Y3PdNiCuGa3 (P-6)

Y3PdNiCuGa3 was built from Y3PdNiCuAl3 (P-6) by replacing Al by Ga.

Method
r2SCAN: meta-GGA DFT (our DFT code), gave the structure
PBEsol: plane-wave DFT (our DFT code), relaxed for itself
SevenNet-0: machine-learned potential, relaxed for itself

Computing times, on virtual CPUs of a shared AMD EPYC server
Method | k-points | One run
r2SCAN (our DFT code) | 5×5×8 | 62 s on 1 CPU
PBEsol (our DFT code) | 5×5×8 | 40 s on 1 CPU
r2SCAN (our DFT code, second run) | 5×5×8 | 52 s on 1 CPU
TM (VASP) | 5×5×8 | not given
SevenNet-0 | n/a | under 1 s on 1 CPU
One run is the wall time to compute the 9-atom cell from scratch, at fixed geometry with those k-points, plus any analysis of its bands, orbitals and charges, which differs between methods.

r2SCAN: This metal's shear constants change too much with the k-mesh or smearing to give. The properties listed below are for a state with no moment on Ni. The density of states is a broadened average over interpolated bands, and can be 20% or more from the value at the Fermi level itself.

Structure
The crystal is hexagonal, P-6 (No. 174), with a = 6.986 Å, c = 3.965 Å. Its sites are Ga 3k (0.2331, 0.2301, 1/2); Ni 1a (0, 0, 0); Cu 1f (2/3, 1/3, 1/2); Y 3j (0.4072, 0.0011, 0); Pd 1d (1/3, 2/3, 1/2).

Properties
Property | Method and value
Formation energy (eV/atom) | r2SCAN gives −0.712, PBEsol gives −0.700, SevenNet-0 gives −0.692
Volume per atom (Å³) | r2SCAN gives 18.62, PBEsol gives 18.15, SevenNet-0 gives 19.07
Bulk modulus (GPa) | r2SCAN gives 96, SevenNet-0 gives 90
Density of states at E_F (states/eV per atom) | r2SCAN gives 0.68, PBEsol gives 0.74
Highest phonon at Γ (cm⁻¹) | PBEsol gives 208, SevenNet-0 gives 173

It has no band gap in r2SCAN, and the states at the Fermi level are mainly Y d and Ga p.

Stability
At 0 K, SevenNet-0 finds no imaginary vibration in a supercell of 18 atoms.